Crystal record: CuCN2 (R-3m)

This crystal was derived from ZnCN2 (R-3m) by replacing Zn by Cu.

r2SCAN: meta-GGA DFT (VASP), gave the structure
PBEsol: plane-wave DFT (GPAW), relaxed for itself
RPA@r2SCAN: random-phase approximation (VASP), at the r2SCAN geometry

Computing times, on virtual CPUs of a shared Intel Xeon server
Method | k-points | One run
r2SCAN (VASP) | 14×14×14 | not given
r2SCAN (GPAW) | 14×14×14 | 13 min on 4 CPUs
PBEsol (GPAW) | 14×14×14 | 4.6 min on 4 CPUs
RPA@r2SCAN (VASP) | n/a | not given
One run is the wall time to compute the 4-atom cell from scratch, at fixed geometry with those k-points, plus any analysis of its bands, orbitals and charges, which differs between methods. The RPA's time for a cell covers about twenty starts of its program, on the primitive cell and several k-meshes, which count as one run.

A machine-learned potential finds that this structure, once disturbed, distorts and gains at least 11 meV per atom. The formation energy's elemental references include diamond-cubic C. The RPA's numerical error is about 5 meV per atom in a crystal with a clear gap and 15 in one without, or at times three times that, so it doesn't resolve smaller differences. The Fermi velocity is from interpolated bands, which at times puts it 10 to 20% too low. The density of states is a broadened average over interpolated bands, and can be 20% or more from the value at the Fermi level itself.

{"space_group": "R-3m (No. 166, hexagonal axes)", "abc_angstrom": [3.163, 3.163, 13.963], "angles": [90, 90, 120], "sites": [["C", "3b", 0, 0, 0.5], ["N", "6c", 0, 0, 0.4117], ["Cu", "3a", 0, 0, 0]]}

Formation energy (eV/atom): r2SCAN gives 0.271, PBEsol gives 0.357, RPA@r2SCAN gives 0.493
Volume per atom (Å³): r2SCAN gives 10.08, PBEsol gives 9.89
Density of states at E_F (states/eV per atom): r2SCAN gives 0.48, PBEsol gives 0.49
Mean Fermi velocity (10⁵ m/s): r2SCAN gives 3.9, PBEsol gives 3.9

It has no band gap in r2SCAN, and the states at the Fermi level are mainly Cu d and N p. In GPAW, r2SCAN gives a formation energy of 0.320 eV/atom. The hybrid HSE06 in the program VASP has no result, as it failed a test of convergence.

At 0 K, the machine-learned potential PET-OMAD-S finds no imaginary vibration in a supercell of 32 atoms. In r2SCAN it is unstable against its elements.